Relaxed structures from a DFT study of C on O's site in ZnO (P63mc)

They can include metastable forms and reference structures, such as a clean host or a free molecule. Learned potentials proposed many of the starting structures, and made any amorphous part.

A periodic cell (CO35Zn36, charge -2), relaxed in r2SCAN:
72
Lattice="9.7064 0 0 4.8532 8.406 0 0 0 10.4233" pbc="T T T"
Zn 3.204 1.862 0.028
Zn 6.515 1.857 0.026
Zn 4.873 4.684 0.047
Zn 8.133 4.664 0.015
Zn 11.305 4.662 0.005
Zn 6.469 7.542 0.037
Zn 9.708 7.478 0.009
Zn 12.954 7.532 0.021
Zn 9.706 1.904 0.071
O 6.408 1.849 1.986
C 9.69 1.84 1.991
O 3.289 1.863 1.988
O 4.869 4.673 2.013
O 8.091 4.71 1.977
O 11.349 4.713 1.969
O 6.509 7.444 1.995
O 12.894 7.415 1.98
O 9.699 7.465 1.983
Zn 4.842 0.911 2.628
Zn 8.124 0.937 2.583
Zn 1.567 0.977 2.608
Zn 3.22 3.725 2.581
Zn 6.514 3.712 2.577
Zn 9.73 3.666 2.566
Zn 8.091 6.533 2.628
Zn 11.298 6.532 2.622
Zn 4.854 6.577 2.579
O 1.692 0.904 4.645
O 4.859 0.923 4.607
O 8.033 0.895 4.637
O 3.257 3.745 4.576
O 6.475 3.74 4.574
O 9.722 3.794 4.614
O 4.858 6.533 4.575
O 8.106 6.542 4.608
O 11.315 6.541 4.601
Zn 9.711 1.859 5.026
Zn 3.26 1.887 5.218
Zn 6.47 1.879 5.206
Zn 4.871 4.676 5.203
Zn 8.094 4.669 5.201
Zn 11.347 4.673 5.203
Zn 6.474 7.459 5.208
Zn 9.713 7.475 5.246
Zn 12.947 7.455 5.208
O 9.704 1.866 7.064
O 3.254 1.884 7.195
O 6.45 1.884 7.184
O 4.857 4.672 7.189
O 8.065 4.68 7.179
O 11.351 4.678 7.181
O 12.945 7.446 7.185
O 6.464 7.451 7.186
O 9.704 7.472 7.221
Zn 1.595 0.944 7.749
Zn 8.101 0.941 7.74
Zn 9.704 3.716 7.726
Zn 4.853 0.94 7.844
Zn 3.24 3.738 7.843
Zn 6.47 3.735 7.842
Zn 4.852 6.537 7.845
Zn 8.076 6.533 7.84
Zn 11.327 6.534 7.838
O 1.637 0.945 9.696
O 8.07 0.935 9.685
O 9.715 3.778 9.673
O 4.856 0.946 9.809
O 3.254 3.749 9.813
O 6.48 3.743 9.811
O 4.861 6.549 9.815
O 8.078 6.552 9.805
O 11.333 6.551 9.802

A periodic cell (CO35Zn36, atomic moments summing to 1.4 μB), relaxed in r2SCAN:
72
Lattice="9.7064 0 0 4.8532 8.406 0 0 0 10.4233" pbc="T T T"
Zn 8.125 4.642 0.004
Zn 11.313 4.647 0.024
Zn 4.856 4.673 0
Zn 12.95 7.479 0.002
O 3.252 1.869 1.965
O 6.439 1.893 1.962
C 9.701 1.908 1.976
O 4.816 4.684 1.977
O 8.058 4.711 1.977
O 11.27 4.665 2.007
O 6.49 7.435 1.959
O 9.715 7.483 1.972
O 12.925 7.513 1.987
Zn 1.636 0.903 2.525
Zn 4.85 0.932 2.61
Zn 8.028 0.977 2.637
Zn 3.201 3.736 2.604
Zn 6.448 3.765 2.596
Zn 8.107 6.55 2.62
Zn 11.318 6.535 2.611
Zn 4.843 6.557 2.593
Zn 9.619 3.74 2.685
O 1.624 0.944 4.523
O 4.86 0.943 4.582
O 8.076 0.945 4.602
O 3.233 3.75 4.58
O 6.471 3.756 4.577
O 4.858 6.552 4.571
O 8.101 6.559 4.592
O 11.336 6.552 4.584
O 9.704 3.796 4.658
Zn 3.237 1.88 5.19
Zn 6.463 1.898 5.221
Zn 9.72 1.893 5.174
Zn 4.852 4.685 5.205
Zn 8.068 4.701 5.248
Zn 11.344 4.696 5.244
Zn 6.476 7.49 5.191
Zn 9.724 7.484 5.222
Zn 12.953 7.48 5.214
O 3.251 1.874 7.163
O 6.471 1.873 7.191
O 9.722 1.856 7.155
O 4.849 4.669 7.184
O 8.086 4.661 7.218
O 11.325 4.67 7.217
O 6.475 7.453 7.164
O 9.713 7.47 7.196
O 12.943 7.465 7.188
Zn 1.636 0.92 7.764
Zn 4.854 0.932 7.812
Zn 8.098 0.935 7.783
Zn 3.235 3.731 7.825
Zn 6.46 3.736 7.828
Zn 9.706 3.713 7.813
Zn 4.855 6.536 7.818
Zn 8.092 6.535 7.818
Zn 11.327 6.538 7.835
O 1.697 0.886 9.721
O 4.885 0.932 9.787
O 8.115 0.932 9.761
O 3.236 3.735 9.801
O 6.478 3.744 9.801
O 9.725 3.671 9.793
O 4.861 6.541 9.795
O 8.123 6.51 9.789
O 11.339 6.519 9.812
Zn 9.789 1.777 10.404
Zn 3.265 1.864 10.406
Zn 6.504 1.873 10.404
Zn 6.505 7.445 10.407
Zn 9.722 7.472 10.417

A periodic cell (CO35Zn36, charge +2), relaxed in r2SCAN:
72
Lattice="9.7064 0 0 4.8532 8.406 0 0 0 10.4233" pbc="T T T"
Zn 6.507 1.884 0.045
Zn 4.845 4.67 0.001
Zn 8.104 4.632 0.052
Zn 11.328 4.66 0.066
Zn 12.964 7.477 0.055
Zn 1.863 0.722 1.786
O 3.439 1.845 1.837
O 6.598 7.209 1.818
O 6.564 1.871 2.013
O 11.248 4.549 2.04
O 8.147 4.55 2.019
O 4.811 4.671 1.97
O 9.787 7.424 1.961
O 13.006 7.581 2.036
Zn 4.959 0.872 2.577
Zn 3.224 3.663 2.56
Zn 6.432 3.755 2.59
Zn 8.218 6.432 2.583
Zn 4.9 6.547 2.558
Zn 11.397 6.474 2.579
Zn 8.131 1.022 2.761
Zn 9.641 3.548 2.753
C 10.332 1.538 3.023
O 1.04 1.283 4.213
O 3.172 3.751 4.546
O 4.825 6.609 4.542
O 11.328 6.557 4.543
O 4.796 0.938 4.552
O 6.389 3.793 4.567
O 8.07 6.623 4.551
O 7.993 0.991 4.719
O 9.608 3.846 4.726
Zn 6.371 1.944 5.219
Zn 4.778 4.735 5.171
Zn 11.284 4.72 5.208
Zn 7.97 4.759 5.217
Zn 6.444 7.345 5.223
Zn 9.732 7.479 5.194
Zn 12.901 7.502 5.213
Zn 3.396 2.009 5.263
Zn 9.395 2.092 5.512
O 4.823 4.683 7.14
O 3.218 1.871 7.176
O 6.439 1.911 7.186
O 8.03 4.68 7.186
O 11.307 4.692 7.18
O 6.462 7.497 7.156
O 9.722 7.466 7.159
O 12.917 7.483 7.179
O 9.693 1.881 7.415
Zn 1.656 0.914 7.821
Zn 4.868 0.909 7.787
Zn 7.973 0.9 7.832
Zn 3.208 3.784 7.799
Zn 6.417 3.766 7.841
Zn 9.675 3.864 7.829
Zn 4.806 6.536 7.776
Zn 8.113 6.541 7.775
Zn 11.326 6.538 7.855
O 4.96 0.891 9.745
O 4.817 6.521 9.74
O 8.192 6.464 9.736
O 8.103 0.924 9.82
O 6.472 3.74 9.815
O 9.728 3.728 9.815
O 3.224 3.765 9.759
O 11.382 6.509 9.828
O 1.714 0.862 9.911
Zn 9.757 1.84 9.946
Zn 3.425 1.928 10.284
Zn 6.515 7.249 10.262
Zn 9.759 7.449 10.416

A periodic cell (CO35Zn36, charge +2, atomic moments summing to 1.4 μB), relaxed in r2SCAN:
72
Lattice="9.7064 0 0 4.8532 8.406 0 0 0 10.4233" pbc="T T T"
Zn 11.356 4.681 0.041
Zn 12.958 7.447 0.04
Zn 6.526 1.867 0.058
Zn 8.132 4.636 0.054
Zn 1.881 0.784 1.804
O 6.554 7.296 1.845
O 3.429 1.884 1.852
O 6.637 1.82 2.032
O 8.211 4.546 2.026
O 4.897 4.645 1.964
O 11.331 4.622 2.007
O 9.739 7.45 1.962
O 12.983 7.488 2.008
Zn 4.973 0.899 2.583
Zn 3.272 3.715 2.565
Zn 6.51 3.712 2.6
Zn 8.174 6.444 2.582
Zn 4.89 6.519 2.562
Zn 11.358 6.513 2.587
Zn 8.215 0.896 2.763
Zn 9.8 3.639 2.756
C 10.235 1.551 3.077
O 1.116 1.228 4.223
O 3.17 3.772 4.544
O 4.791 6.584 4.541
O 8.019 6.62 4.548
O 4.752 0.949 4.551
O 6.407 3.773 4.569
O 11.275 6.564 4.554
O 7.969 0.966 4.733
O 9.617 3.821 4.725
Zn 6.346 1.926 5.219
Zn 3.294 1.992 5.214
Zn 4.798 4.71 5.175
Zn 11.284 4.727 5.222
Zn 7.978 4.754 5.216
Zn 6.392 7.383 5.203
Zn 9.674 7.488 5.193
Zn 12.872 7.476 5.221
Zn 9.394 2.05 5.495
O 4.839 4.678 7.144
O 6.45 7.506 7.146
O 3.196 1.873 7.152
O 6.429 1.901 7.188
O 8.032 4.679 7.186
O 11.304 4.689 7.187
O 9.694 7.475 7.159
O 12.908 7.466 7.186
O 9.684 1.873 7.405
Zn 1.651 0.915 7.83
Zn 4.842 0.921 7.78
Zn 7.963 0.887 7.826
Zn 3.217 3.781 7.778
Zn 6.427 3.75 7.849
Zn 9.673 3.851 7.823
Zn 4.807 6.532 7.773
Zn 8.09 6.541 7.776
Zn 11.296 6.543 7.84
O 4.956 0.907 9.746
O 3.251 3.779 9.743
O 4.833 6.518 9.738
O 8.173 6.472 9.744
O 8.108 0.9 9.814
O 6.505 3.725 9.824
O 9.752 3.736 9.813
O 11.355 6.526 9.807
O 1.702 0.891 9.94
Zn 9.732 1.852 9.949
Zn 3.429 1.947 10.283
Zn 6.51 7.278 10.278
Zn 4.88 4.668 10.418
Zn 9.743 7.463 10.415

A periodic cell (CO35Zn36, charge +4), relaxed in r2SCAN:
72
Lattice="9.7064 0 0 4.8532 8.406 0 0 0 10.4233" pbc="T T T"
Zn 6.513 1.897 0.018
Zn 8.091 4.628 0.022
Zn 4.863 4.672 0.003
Zn 11.351 4.701 0.022
Zn 12.936 7.449 0.024
Zn 2.193 0.591 1.63
O 3.382 1.955 1.838
O 6.467 7.281 1.826
O 6.536 1.888 1.996
O 8.1 4.6 1.997
O 11.307 4.646 2.003
O 4.842 4.673 1.97
O 9.675 7.488 1.967
O 12.951 7.497 2.007
Zn 4.916 0.944 2.579
Zn 3.242 3.755 2.592
Zn 6.434 3.753 2.609
Zn 4.834 6.517 2.593
Zn 8.109 6.473 2.583
Zn 11.302 6.544 2.575
Zn 7.919 0.832 2.726
Zn 9.708 3.922 2.713
C 10.057 1.668 3.153
O 1.163 1.207 3.847
O 4.83 0.939 4.545
O 8.08 6.571 4.547
O 11.313 6.553 4.539
O 3.177 3.743 4.559
O 9.669 3.717 4.65
O 6.443 3.763 4.577
O 4.825 6.593 4.56
O 8.097 0.984 4.657
Zn 6.411 1.913 5.214
Zn 4.812 4.7 5.16
Zn 8.031 4.718 5.217
Zn 11.313 4.726 5.24
Zn 9.717 7.478 5.2
Zn 12.9 7.467 5.241
Zn 3.528 2.06 5.347
Zn 6.457 7.138 5.345
Zn 9.247 2.146 5.677
O 4.854 4.657 7.117
O 3.242 1.868 7.219
O 6.487 1.877 7.166
O 8.084 4.635 7.17
O 11.3 4.684 7.183
O 6.469 7.447 7.225
O 9.707 7.465 7.153
O 12.915 7.476 7.183
O 9.712 1.859 7.477
Zn 1.69 0.879 7.82
Zn 4.9 0.893 7.802
Zn 6.442 3.739 7.829
Zn 3.222 3.8 7.783
Zn 4.78 6.494 7.783
Zn 8.144 6.5 7.801
Zn 11.307 6.541 7.839
Zn 7.972 0.856 7.91
Zn 9.712 3.861 7.915
O 3.232 3.819 9.736
O 4.783 6.508 9.735
O 4.952 0.913 9.759
O 6.472 3.742 9.795
O 8.169 6.469 9.76
O 11.334 6.541 9.805
O 8.12 0.92 9.876
O 9.742 3.726 9.883
O 1.737 0.867 9.953
Zn 9.776 1.835 9.962
Zn 3.45 2.003 10.214
Zn 6.47 7.223 10.199
Zn 9.729 7.472 10.409

A periodic cell (CO35Zn36, charge -1, atomic moments summing to 0.7 μB), relaxed in r2SCAN:
72
Lattice="9.7064 0 0 4.8532 8.406 0 0 0 10.4233" pbc="T T T"
Zn 3.232 1.865 0.015
Zn 6.532 1.87 0.02
Zn 9.782 1.928 0.014
Zn 4.86 4.68 0.022
Zn 11.313 4.679 0.009
Zn 9.727 7.489 0.003
Zn 12.971 7.535 0.021
O 3.227 1.831 1.994
O 6.484 1.85 1.998
C 9.716 1.878 1.953
O 4.818 4.648 1.994
O 8.03 4.739 1.952
O 11.29 4.696 1.986
O 6.496 7.392 1.959
O 9.72 7.487 1.98
O 12.927 7.484 1.997
Zn 1.544 0.858 2.577
Zn 4.858 0.943 2.614
Zn 3.178 3.709 2.587
Zn 6.468 3.731 2.585
Zn 9.61 3.719 2.556
Zn 4.843 6.535 2.586
Zn 11.325 6.545 2.618
Zn 8.115 6.555 2.622
Zn 8.146 0.957 2.703
O 1.664 0.917 4.594
O 4.872 0.94 4.592
O 3.245 3.744 4.57
O 6.472 3.747 4.574
O 9.715 3.791 4.585
O 4.857 6.537 4.575
O 8.113 6.557 4.598
O 11.336 6.557 4.596
O 8.06 0.922 4.686
Zn 9.733 1.889 5.111
Zn 3.255 1.88 5.194
Zn 6.465 1.896 5.242
Zn 4.857 4.674 5.207
Zn 8.09 4.682 5.199
Zn 11.342 4.684 5.194
Zn 6.477 7.467 5.203
Zn 9.728 7.488 5.237
Zn 12.959 7.462 5.245
O 9.722 1.881 7.112
O 3.261 1.885 7.172
O 6.466 1.886 7.213
O 4.854 4.676 7.189
O 8.073 4.685 7.173
O 11.35 4.69 7.172
O 6.471 7.458 7.176
O 9.717 7.483 7.211
O 12.952 7.47 7.216
Zn 1.621 0.942 7.749
Zn 9.711 3.741 7.742
Zn 4.855 0.945 7.842
Zn 8.115 0.957 7.776
Zn 3.235 3.738 7.833
Zn 6.472 3.748 7.836
Zn 4.86 6.538 7.84
Zn 8.091 6.543 7.822
Zn 11.332 6.54 7.841
O 1.671 0.934 9.696
O 8.132 0.966 9.741
O 9.72 3.8 9.69
O 4.883 0.959 9.813
O 3.24 3.745 9.807
O 6.476 3.747 9.807
O 4.865 6.548 9.812
O 8.109 6.563 9.787
O 11.356 6.563 9.811
Zn 8.117 4.683 10.408
Zn 6.49 7.514 10.418

A periodic cell (CO35Zn36, charge +1, atomic moments summing to 2.2 μB), relaxed in r2SCAN:
72
Lattice="9.7064 0 0 4.8532 8.406 0 0 0 10.4233" pbc="T T T"
O 3.238 1.868 1.971
O 6.468 1.864 1.974
C 9.701 1.862 1.977
O 4.856 4.671 1.971
O 8.093 4.67 1.972
O 11.327 4.67 1.97
O 6.474 7.475 1.972
O 9.707 7.472 1.975
O 12.937 7.471 1.975
Zn 1.688 0.896 2.629
Zn 4.849 0.925 2.612
Zn 8.017 0.893 2.631
Zn 3.247 3.742 2.61
Zn 6.465 3.741 2.607
Zn 9.709 3.817 2.63
Zn 4.855 6.53 2.607
Zn 8.094 6.54 2.615
Zn 11.314 6.537 2.612
O 1.625 0.936 4.575
O 4.856 0.935 4.578
O 8.087 0.934 4.577
O 3.238 3.738 4.579
O 6.478 3.736 4.577
O 9.711 3.743 4.576
O 4.855 6.543 4.577
O 8.091 6.54 4.58
O 11.326 6.54 4.578
Zn 3.251 1.879 5.219
Zn 6.465 1.878 5.221
Zn 9.711 1.871 5.215
Zn 4.86 4.674 5.211
Zn 8.083 4.677 5.221
Zn 11.341 4.679 5.222
Zn 6.472 7.464 5.218
Zn 9.711 7.475 5.217
Zn 12.946 7.464 5.219
O 3.234 1.868 7.189
O 6.468 1.867 7.191
O 9.706 1.868 7.184
O 4.853 4.67 7.185
O 8.086 4.668 7.191
O 11.323 4.669 7.192
O 6.469 7.471 7.188
O 9.705 7.471 7.189
O 12.941 7.47 7.189
Zn 1.62 0.929 7.8
Zn 4.849 0.929 7.817
Zn 8.082 0.93 7.796
Zn 3.238 3.737 7.818
Zn 6.464 3.735 7.821
Zn 9.704 3.739 7.8
Zn 4.851 6.533 7.819
Zn 8.088 6.537 7.815
Zn 11.319 6.538 7.818
O 1.626 0.944 9.79
O 4.864 0.939 9.796
O 8.101 0.943 9.787
O 3.248 3.743 9.796
O 6.486 3.741 9.799
O 9.72 3.741 9.791
O 4.863 6.548 9.798
O 8.1 6.545 9.794
O 11.333 6.548 9.796
Zn 9.718 1.876 10.329
Zn 3.257 1.88 10.406
Zn 6.476 1.878 10.409
Zn 4.868 4.679 10.415
Zn 8.098 4.684 10.41
Zn 11.346 4.686 10.406
Zn 6.485 7.473 10.41
Zn 9.716 7.479 10.417
Zn 12.952 7.474 10.41

A periodic cell (CO35Zn36, charge +3, atomic moments summing to 0.7 μB), relaxed in r2SCAN:
72
Lattice="9.7064 0 0 4.8532 8.406 0 0 0 10.4233" pbc="T T T"
Zn 6.505 1.883 0.022
Zn 8.113 4.623 0.05
Zn 4.866 4.66 0.01
Zn 11.35 4.678 0.041
Zn 12.949 7.439 0.019
Zn 9.75 7.457 0.001
Zn 1.839 0.74 1.68
O 3.353 1.885 1.841
O 6.533 7.273 1.832
O 6.512 1.865 1.997
O 8.168 4.559 2.023
O 11.299 4.59 2.014
O 4.859 4.655 1.977
O 9.744 7.45 1.973
O 12.975 7.465 1.999
Zn 4.866 0.904 2.573
Zn 3.256 3.708 2.572
Zn 6.471 3.743 2.608
Zn 4.888 6.515 2.581
Zn 8.162 6.46 2.572
Zn 11.334 6.469 2.589
Zn 7.849 0.768 2.77
Zn 9.728 3.696 2.754
C 10.456 1.69 3.077
O 1.145 1.343 4.183
O 4.821 0.952 4.549
O 8.075 6.614 4.543
O 3.186 3.757 4.551
O 6.433 3.782 4.577
O 4.832 6.604 4.556
O 11.333 6.573 4.551
O 8.054 0.986 4.666
O 9.644 3.839 4.717
Zn 6.406 1.935 5.224
Zn 4.808 4.715 5.166
Zn 11.318 4.739 5.239
Zn 8.008 4.759 5.232
Zn 9.728 7.487 5.193
Zn 12.915 7.485 5.25
Zn 3.472 2.048 5.319
Zn 6.457 7.231 5.31
Zn 9.366 2.122 5.538
O 4.844 4.667 7.131
O 3.228 1.867 7.208
O 6.458 1.892 7.18
O 8.052 4.672 7.192
O 11.322 4.685 7.193
O 6.469 7.48 7.212
O 9.713 7.465 7.153
O 12.927 7.471 7.196
O 9.694 1.873 7.413
Zn 1.66 0.911 7.823
Zn 4.883 0.897 7.799
Zn 3.229 3.787 7.809
Zn 6.436 3.751 7.839
Zn 9.696 3.864 7.846
Zn 4.805 6.508 7.794
Zn 8.133 6.526 7.811
Zn 11.314 6.539 7.843
Zn 7.979 0.88 7.852
O 4.816 6.504 9.748
O 4.948 0.894 9.755
O 8.099 0.903 9.837
O 6.487 3.736 9.81
O 9.744 3.734 9.827
O 3.241 3.776 9.763
O 8.186 6.462 9.767
O 11.352 6.517 9.807
Zn 9.727 1.853 9.931
O 1.688 0.873 9.95
Zn 3.428 1.944 10.264
Zn 6.504 7.233 10.25

A periodic cell (CO35Zn36, charge +3, atomic moments summing to 0.7 μB), relaxed in r2SCAN:
72
Lattice="9.7064 0 0 4.8532 8.406 0 0 0 10.4233" pbc="T T T"
Zn 6.508 1.886 0.03
Zn 8.105 4.631 0.041
Zn 4.862 4.667 -0.001
Zn 11.349 4.678 0.04
Zn 12.953 7.451 0.028
Zn 1.856 0.745 1.687
O 3.365 1.881 1.843
O 6.534 7.28 1.829
O 6.536 1.865 2.005
O 8.144 4.572 2.014
O 11.292 4.587 2.017
O 4.846 4.659 1.968
O 9.746 7.448 1.965
O 12.986 7.501 2.008
Zn 4.894 0.9 2.567
Zn 3.251 3.703 2.573
Zn 6.455 3.745 2.601
Zn 4.888 6.518 2.57
Zn 8.162 6.469 2.568
Zn 11.351 6.49 2.578
Zn 9.705 3.731 2.75
Zn 7.953 0.843 2.764
C 10.335 1.603 3.04
O 1.072 1.303 4.141
O 4.809 0.943 4.543
O 4.827 6.6 4.547
O 8.076 6.603 4.54
O 11.326 6.561 4.542
O 3.179 3.751 4.55
O 6.419 3.78 4.571
O 8.035 0.983 4.685
O 9.639 3.815 4.704
Zn 6.392 1.931 5.215
Zn 4.8 4.717 5.167
Zn 8.001 4.744 5.22
Zn 11.307 4.732 5.23
Zn 9.726 7.481 5.191
Zn 12.906 7.482 5.236
Zn 3.473 2.045 5.318
Zn 6.455 7.226 5.295
Zn 9.361 2.106 5.547
O 4.84 4.673 7.131
O 3.228 1.87 7.207
O 6.452 1.896 7.174
O 8.048 4.67 7.181
O 11.314 4.686 7.185
O 6.468 7.482 7.198
O 9.715 7.466 7.152
O 12.922 7.473 7.186
O 9.693 1.874 7.422
Zn 1.662 0.909 7.82
Zn 4.883 0.899 7.8
Zn 7.969 0.88 7.848
Zn 3.222 3.791 7.803
Zn 6.431 3.752 7.836
Zn 9.689 3.866 7.847
Zn 4.801 6.517 7.788
Zn 8.13 6.527 7.795
Zn 11.315 6.539 7.843
O 4.816 6.513 9.744
O 4.954 0.897 9.756
O 8.099 0.91 9.832
O 6.482 3.736 9.807
O 9.739 3.738 9.83
O 3.237 3.776 9.759
O 8.183 6.468 9.753
O 11.359 6.519 9.811
O 1.693 0.878 9.943
Zn 9.73 1.854 9.926
Zn 6.504 7.243 10.249
Zn 3.431 1.944 10.263
Zn 9.749 7.456 10.417

A periodic cell (CO35Zn36, charge +2, atomic moments summing to 1.4 μB), relaxed in r2SCAN:
72
Lattice="9.7064 0 0 4.8532 8.406 0 0 0 10.4233" pbc="T T T"
Zn 6.42 2.011 0.181
Zn 13.022 7.328 0.182
O 8.807 1.394 0.533
C 9.363 1.699 1.698
O 3.143 1.844 1.925
O 11.257 4.616 1.926
O 4.814 4.662 1.886
O 8.042 4.654 1.931
O 6.42 7.462 1.935
O 9.66 7.453 1.925
O 6.375 1.836 2.092
O 12.856 7.424 2.09
Zn 1.478 0.938 2.485
Zn 9.633 3.65 2.492
Zn 3.209 3.724 2.542
Zn 4.716 0.876 2.609
Zn 6.415 3.765 2.596
Zn 4.84 6.494 2.602
Zn 8.048 6.528 2.554
Zn 11.198 6.461 2.611
Zn 7.865 0.816 2.864
O 1.574 0.949 4.48
O 3.236 3.748 4.51
O 9.687 3.721 4.487
O 8.088 6.551 4.518
O 4.814 0.916 4.565
O 6.441 3.754 4.552
O 4.841 6.525 4.557
O 11.278 6.537 4.566
O 8.057 0.931 4.805
Zn 3.203 1.887 5.119
Zn 8.067 4.69 5.113
Zn 11.32 4.659 5.121
Zn 6.467 7.472 5.109
Zn 6.344 1.931 5.191
Zn 9.751 1.911 5.183
Zn 4.832 4.671 5.207
Zn 12.918 7.358 5.192
Zn 9.678 7.47 5.219
O 3.308 1.897 7.096
O 8.055 4.703 7.088
O 11.382 4.725 7.098
O 6.476 7.435 7.084
O 6.48 1.902 7.185
O 4.866 4.681 7.178
O 9.722 7.49 7.192
O 12.967 7.472 7.187
Zn 8.12 0.959 7.272
O 9.787 1.919 7.288
Zn 1.771 0.858 7.622
Zn 9.714 3.91 7.62
Zn 4.88 0.945 7.813
Zn 3.244 3.744 7.762
Zn 6.482 3.765 7.789
Zn 4.877 6.54 7.781
Zn 8.092 6.547 7.77
Zn 11.337 6.563 7.809
O 1.827 0.893 9.624
O 9.768 3.951 9.621
Zn 10.143 2.128 9.694
O 3.255 3.752 9.746
O 8.122 6.574 9.742
O 5.006 0.974 9.793
O 6.537 3.736 9.772
O 4.876 6.601 9.765
O 11.418 6.649 9.788
Zn 4.891 4.694 10.341
Zn 3.359 1.892 10.394
Zn 8.129 4.726 10.396
Zn 11.398 4.762 10.394
Zn 6.519 7.492 10.4
Zn 9.735 7.497 10.389

A periodic cell (CO69Zn70, atomic moments summing to 1.4 μB), relaxed in r2SCAN:
140
Lattice="9.7064 5.604 -5.2116 3.2355 11.208 5.2116 11.3242 -2.802 5.2116" pbc="T T T"
O 11.355 4.613 -3.25
O 8.078 4.722 -3.223
C 9.703 7.498 -3.235
Zn 11.349 6.495 -2.695
Zn 6.47 3.747 -2.606
Zn 9.696 3.758 -2.617
Zn 8.027 6.591 -2.559
O 1.679 0.89 -0.706
O 11.315 6.537 -0.693
O 6.47 3.739 -0.629
O 9.703 3.743 -0.637
O 12.941 3.739 -0.627
O 16.185 3.741 -0.639
O 8.066 6.535 -0.593
O 14.556 6.533 -0.64
O 12.934 9.339 -0.639
O 9.698 9.39 -0.571
O 11.323 12.157 -0.632
Zn 3.246 1.863 -0.018
Zn 6.483 1.87 -0.004
Zn 9.717 1.877 -0.002
Zn 12.938 1.875 0.009
Zn 4.849 4.668 0.001
Zn 8.089 4.664 0.014
Zn 11.32 4.684 -0.014
Zn 14.565 4.668 -0.004
Zn 17.817 4.661 -0.015
Zn 6.449 7.48 0.016
Zn 9.708 7.493 -0.033
Zn 12.929 7.467 -0.029
Zn 16.179 7.465 -0.019
Zn 8.059 10.299 0.013
Zn 11.34 10.295 0.012
Zn 14.557 10.267 -0.016
Zn 12.945 13.084 -0.008
O 4.859 -0.947 1.966
O 3.267 1.853 1.962
O 6.482 1.864 1.973
O 9.714 1.861 1.973
O 12.934 1.861 1.982
O 16.171 1.868 1.977
O 1.555 4.651 2.004
O 4.827 4.657 1.977
O 8.081 4.659 1.986
O 11.314 4.669 1.964
O 14.535 4.667 1.973
O 17.744 4.673 1.966
O 6.456 7.462 1.987
O 9.701 7.467 1.954
O 12.924 7.468 1.953
O 16.155 7.478 1.962
O 19.365 7.528 1.983
O 8.076 10.281 1.989
O 11.328 10.283 1.989
O 14.547 10.282 1.965
O 17.776 10.286 1.963
O 9.712 13.092 1.976
O 12.931 13.096 1.97
O 16.174 13.057 1.966
Zn 4.874 0.918 2.595
Zn 8.097 0.929 2.599
Zn 11.321 0.916 2.601
Zn 14.553 0.934 2.611
Zn 3.198 3.725 2.594
Zn 6.454 3.731 2.597
Zn 9.701 3.727 2.602
Zn 12.922 3.727 2.607
Zn 16.143 3.732 2.606
Zn 4.836 6.525 2.601
Zn 8.086 6.534 2.593
Zn 11.31 6.535 2.597
Zn 14.542 6.538 2.587
Zn 17.77 6.549 2.591
Zn 6.464 9.333 2.604
Zn 9.703 9.336 2.586
Zn 12.94 9.333 2.595
Zn 16.164 9.347 2.588
Zn 19.398 9.381 2.603
Zn 8.097 12.15 2.607
Zn 11.325 12.149 2.605
Zn 14.545 12.149 2.595
Zn 17.792 12.144 2.6
Zn 16.202 14.91 2.609
Zn 20.927 6.538 2.67
O 9.733 -1.863 4.558
O 8.093 0.926 4.577
O 11.32 0.885 4.576
O 14.55 0.935 4.589
O 6.468 3.73 4.573
O 9.713 3.713 4.577
O 12.931 3.709 4.587
O 16.169 3.733 4.581
O 4.848 6.534 4.577
O 8.097 6.521 4.57
O 11.325 6.529 4.575
O 14.551 6.524 4.564
O 17.788 6.537 4.572
O 3.233 9.347 4.578
O 6.485 9.314 4.579
O 9.715 9.331 4.568
O 12.947 9.335 4.573
O 16.181 9.342 4.569
O 19.407 9.361 4.581
O 8.107 12.139 4.583
O 11.336 12.146 4.582
O 14.563 12.149 4.572
O 17.792 12.161 4.577
O 21.036 12.159 4.582
Zn 11.402 -1.007 5.195
Zn 9.719 1.844 5.223
Zn 12.915 1.839 5.234
Zn 8.094 4.652 5.196
Zn 11.319 4.662 5.208
Zn 14.546 4.66 5.209
Zn 6.477 7.448 5.202
Zn 9.706 7.465 5.202
Zn 12.943 7.468 5.201
Zn 16.164 7.469 5.189
Zn 4.872 10.254 5.194
Zn 8.096 10.265 5.197
Zn 11.329 10.275 5.197
Zn 14.562 10.281 5.191
Zn 17.788 10.296 5.203
Zn 21.029 10.289 5.209
Zn 19.411 13.087 5.21
Zn 22.654 13.091 5.215
O 11.32 4.684 7.185
O 14.542 4.657 7.186
O 16.17 7.443 7.161
O 9.704 7.469 7.181
O 12.943 7.471 7.177
O 11.331 10.271 7.177
O 14.574 10.264 7.166
O 17.811 10.284 7.174
Zn 12.921 3.727 7.813
Zn 11.325 6.548 7.812
Zn 14.552 6.528 7.809
Zn 9.716 9.335 7.804
Zn 12.953 9.339 7.792
Zn 16.198 9.318 7.758
